Relaxed structures: Ti3Pb

In Ti3Pb, every Ti atom was replaced by V, Mn, Zr or Hf. Each began in the structure of Ti3Pb, and the atoms and the lattice relaxed within its symmetry.

Ti3Pb (Cmcm), relaxed in PBEsol:
{"group": "Cmcm", "cell": {"a": 5.768, "b": 10.486, "c": 4.738}, "sites": [["Pb", "4c", 0, 0.3324, 0.25], ["Ti", "4c", 0, 0.1744, 0.75], ["Ti", "8g", 0.2367, 0.0724, 0.25]]}

V3Pb (Cmcm), unstable to distortion according to a learned potential, relaxed in PBEsol:
{"group": "Cmcm", "cell": {"a": 5.589, "b": 10.049, "c": 4.46}, "sites": [["Pb", "4c", 0, 0.3334, 0.25], ["V", "4c", 0, 0.157, 0.75], ["V", "8g", 0.2112, 0.0687, 0.25]]}

V3Pb (Cmcm), unstable to distortion according to a learned potential, relaxed in r2SCAN:
{"group": "Cmcm", "cell": {"a": 5.638, "b": 10.119, "c": 4.494}, "sites": [["Pb", "4c", 0, 0.333, 0.25], ["V", "4c", 0, 0.1564, 0.75], ["V", "8g", 0.2116, 0.0681, 0.25]]}

Mn3Pb (Cmcm), spin-polarized, relaxed in r2SCAN (doubtful):
{"group": "Cmcm", "cell": {"a": 5.972, "b": 10.332, "c": 4.68}, "sites": [["Mn", "4c", 0, 0.1568, 0.25], ["Mn", "8g", 0.2361, 0.0788, 0.75], ["Pb", "4c", 0, 0.3334, 0.75]]}

Zr3Pb (Cmcm), unstable to distortion according to a learned potential, relaxed in r2SCAN:
{"group": "Cmcm", "cell": {"a": 6.161, "b": 11.389, "c": 5.211}, "sites": [["Pb", "4c", 0, 0.3325, 0.25], ["Zr", "4c", 0, 0.1825, 0.75], ["Zr", "8g", 0.2431, 0.0728, 0.25]]}

Hf3Pb (Cmcm), relaxed in PBEsol:
{"group": "Cmcm", "cell": {"a": 6.176, "b": 10.941, "c": 5.095}, "sites": [["Hf", "4c", 0, 0.1704, 0.75], ["Hf", "8g", 0.2439, 0.0777, 0.25], ["Pb", "4c", 0, 0.3324, 0.25]]}

Hf3Pb (Cmcm), relaxed in HSE06:
{"group": "Cmcm", "cell": {"a": 6.231, "b": 11.086, "c": 5.143}, "sites": [["Hf", "4c", 0, 0.1728, 0.75], ["Hf", "8g", 0.2457, 0.078, 0.25], ["Pb", "4c", 0, 0.3327, 0.25]]}

V3Pb (Cmcm), held on the lattice of Ti3Pb, relaxed in PBEsol (doubtful):
{"group": "Cmcm", "cell": {"a": 5.768, "b": 10.485, "c": 4.738}, "sites": [["Pb", "4c", 0, 0.3302, 0.25], ["V", "4c", 0, 0.1458, 0.75], ["V", "8g", 0.202, 0.0634, 0.25]]}

V3Pb (Cmcm), held on the lattice of Ti3Pb, relaxed in r2SCAN:
{"group": "Cmcm", "cell": {"a": 5.799, "b": 10.598, "c": 4.785}, "sites": [["Pb", "4c", 0, 0.3296, 0.25], ["V", "4c", 0, 0.1443, 0.75], ["V", "8g", 0.2011, 0.0621, 0.25]]}
